Relaxed structures: SnSi

Biaxial strain was applied to SnSi in the (111) plane. Positive strain is tensile. The atoms and the rest of the lattice relaxed, so that the only stress is the imposed one.

SnSi (F-43m), -1.5% biaxial strain in the (111) plane, relaxed in PBEsol (VASP):
{"group": "R3m", "cell": {"a": 4.176, "c": 10.462}, "sites": [["Si", "3a", 0, 0, 0.7489], ["Sn", "3a", 0, 0, 0.5011]]}

SnSi (F-43m), -3% biaxial strain in the (111) plane, relaxed in PBEsol (VASP):
{"group": "R3m", "cell": {"a": 4.113, "c": 10.544}, "sites": [["Si", "3a", 0, 0, 0.7477], ["Sn", "3a", 0, 0, 0.5023]]}

SnSi (F-43m), -4.5% biaxial strain in the (111) plane, relaxed in PBEsol (VASP):
{"group": "R3m", "cell": {"a": 4.049, "c": 10.638}, "sites": [["Si", "3a", 0, 0, 0.2538], ["Sn", "3a", 0, 0, 0.4962]]}

SnSi (F-43m), -4.5% biaxial strain in the (111) plane, other dimensions held, relaxed in PBEsol (VASP):
{"group": "R3m", "cell": {"a": 4.049, "c": 10.385}, "sites": [["Si", "3a", 0, 0, 0.2526], ["Sn", "3a", 0, 0, 0.4974]]}
